Rb4HCl3 (Pm-3m)

Rb4HCl3 was built from RbCl (Fm-3m) by replacing 25% of the Cl by H in an ordered pattern.

Structure relaxed by r2SCAN in the program VASP. Also run on that structure: G0W0@r2SCAN (VASP). Relaxed separately: PBEsol (Quantum ESPRESSO).

Computing times, on virtual CPUs of a shared Intel Xeon server
Method | k-points | One run
r2SCAN (VASP) | 4×4×4 | not given
PBEsol (Quantum ESPRESSO) | 4×4×4 | 1.9 min on 1 CPU
MVS (VASP) | 4×4×4 | not given
r2SCAN0 (VASP) | 2×2×2 | not given
HSE06 (VASP) | 2×2×2 | not given
G0W0@r2SCAN (VASP) | 2×2×2 | not given
G0W0+BSE (VASP) | 4×4×4 | not given
One run is the wall time to compute the 8-atom cell from scratch, at fixed geometry with those k-points, plus any analysis of its bands, orbitals and charges, which differs between methods. The time of a method with +BSE in its name includes its semilocal bands and screening, but not the run whose gap it borrows.

The G0W0@r2SCAN gap is rough, as its basis and k-mesh aren't fully converged. The thermal expansion is from quasi-harmonic theory to first order, for the perfect crystal. Against 74 measured crystals, r2SCAN's mean coefficient was typically 10% off, and one time in ten 30% or more. PBEsol's was no worse, at 9% and 21%. The phonons were computed in supercells, with k-meshes of their own. The learned potential's expansion is only a rough guide: typically 10% off PBEsol's, and at times a third or more.

Cubic, Pm-3m (No. 221), with a = 6.540 Å
H 1b (1/2, 1/2, 1/2)
Cl 3d (0, 0, 1/2)
Rb 1a (0, 0, 0), 3c (0, 1/2, 1/2)

Method | Band gap (eV) | Formation energy (eV/atom) | Volume per atom (Å³) | Mean linear thermal expansion coefficient at 300 K (10⁻⁶/K)
r2SCAN | 3.73 | −1.710 | 34.97 | 36.4
G0W0@r2SCAN | 5.90 | n/a | n/a | n/a
PBEsol | 3.19 | −1.529 | 33.76 | 42.3

In r2SCAN the gap is indirect; the valence edge is mainly H s; the conduction edge is mainly Cl s, Rb s and H s. Excitons were added by the Bethe-Salpeter equation (G0W0+BSE, in VASP), on PBEsol bands moved rigidly to the gap of G0W0@r2SCAN. A supercell's folded zone can make an indirect gap and its exciton count as direct. In tests, such excitons' binding energies lay up to 35% above those of published calculations. The ions are held still. In a polar crystal their screening weakens the real binding, at times severalfold if it is well under 1 eV. The equation's k-mesh and limited bands can put its refractive index 5% off, or 10% near the absorption edge. Too narrow a borrowed gap puts the excitons too low by as much, and an index too high. In G0W0+BSE, the lowest direct exciton's binding energy is 1.43 eV, the lowest bright exciton's energy is 5.16 eV and the mean refractive index at 589 nm is 1.63. The binding energy counts from the smallest direct gap, and that exciton is bright.

At 0 K, r2SCAN finds no imaginary vibration at the zone centre. Its r2SCAN energy of mixing from RbCl and RbH in the Fm-3m structure is +16 meV/atom.